Crystal record: Pd4As2BrCl (P2)

Pd4As2BrCl was derived from Pd2AsCl (P-4; itself made from PdSe by substitution) by replacing 50% of the Cl by Br in an ordered pattern.

How was it computed?
The geometry is from PBEsol (VASP, 450 eV cutoff) under symmetry constraints. Values from the machine-learned potential PET-MAD-S 1.6 follow a separate relaxation.

Computing times, on virtual CPUs of a shared server
Method | k-points | One run
PBEsol (VASP) | 4×4×4 | 5 min on 2 CPUs
LAK (VASP) | 4×4×4 | 2.5 min on 12 CPUs
HSE06 (VASP) | 2×2×2 | 2.6 min on 16 CPUs
PET-MAD-S 1.6 | n/a | under 1 s on 1 CPU
One run is the wall time to compute the 16-atom cell from scratch, at fixed geometry with those k-points, plus any analysis of its bands, orbitals and charges, which differs between methods.

The formation energy's elemental references include the Br2 molecule.

Where are the atoms?
data_Pd4As2BrCl
_symmetry_space_group_name_H-M 'P2'
_symmetry_Int_Tables_number 3
_cell_length_a 6.357
_cell_length_b 7.538
_cell_length_c 6.52
_cell_angle_alpha 90
_cell_angle_beta 92.43
_cell_angle_gamma 90
loop_
_atom_site_label
_atom_site_fract_x
_atom_site_fract_y
_atom_site_fract_z
Br1 0.2142 0.9911 0.3171
Cl1 0.7012 0.0072 0.1895
As1 0.6768 0.4795 0.1833
As2 0.1945 0.5222 0.3358
Pd1 0.2793 0.2685 0.5457
Pd2 0.4764 0.7295 0.2806
Pd3 0 0.7477 0.5
Pd4 0.5 0.2475 0
Pd5 0 0.5086 0
Pd6 0 0 0

What is known of its stability?
At 0 K, PET-MAD-S 1.6 finds no imaginary vibration in a supercell of 64 atoms.

What does the calculation predict?
Method | Formation energy (eV/atom) | Volume per atom (Å³) | Bulk modulus (GPa)
PBEsol | −0.217 | 19.51 | n/a
PET-MAD-S 1.6 | −0.311 | 20.14 | 77

It has no band gap in PBEsol.